Relaxed structures: Ir2CoAl3

In Ir2CoAl3, every Ir atom was replaced by Ru, Rh or Pt. Each began in the structure of Ir2CoAl3, and the atoms and the lattice relaxed within its symmetry.

Ir2CoAl3 (P4/mmm), spin-polarized, relaxed in PBEsol (VASP):
{"group": "P4/mmm", "cell": {"a": 2.947, "c": 8.775}, "sites": [["Al", "1d", 0.5, 0.5, 0.5], ["Al", "2h", 0.5, 0.5, 0.1528], ["Co", "1a", 0, 0, 0], ["Ir", "2g", 0, 0, 0.3273]]}

Ir2CoAl3 (P4/mmm), spin-polarized, relaxed in r2SCAN-L (VASP):
{"group": "P4/mmm", "cell": {"a": 2.964, "c": 8.812}, "sites": [["Al", "1d", 0.5, 0.5, 0.5], ["Al", "2h", 0.5, 0.5, 0.1525], ["Co", "1a", 0, 0, 0], ["Ir", "2g", 0, 0, 0.3272]]}

Ru2CoAl3 (P4/mmm), relaxed in r2SCAN-L (VASP):
{"group": "P4/mmm", "cell": {"a": 2.948, "c": 8.811}, "sites": [["Al", "1d", 0.5, 0.5, 0.5], ["Al", "2h", 0.5, 0.5, 0.159], ["Co", "1a", 0, 0, 0], ["Ru", "2g", 0, 0, 0.3267]]}

Pt2CoAl3 (P4/mmm), relaxed in r2SCAN-L (VASP):
{"group": "P4/mmm", "cell": {"a": 2.844, "c": 9.987}, "sites": [["Al", "1d", 0.5, 0.5, 0.5], ["Al", "2h", 0.5, 0.5, 0.1429], ["Co", "1a", 0, 0, 0], ["Pt", "2g", 0, 0, 0.3226]]}
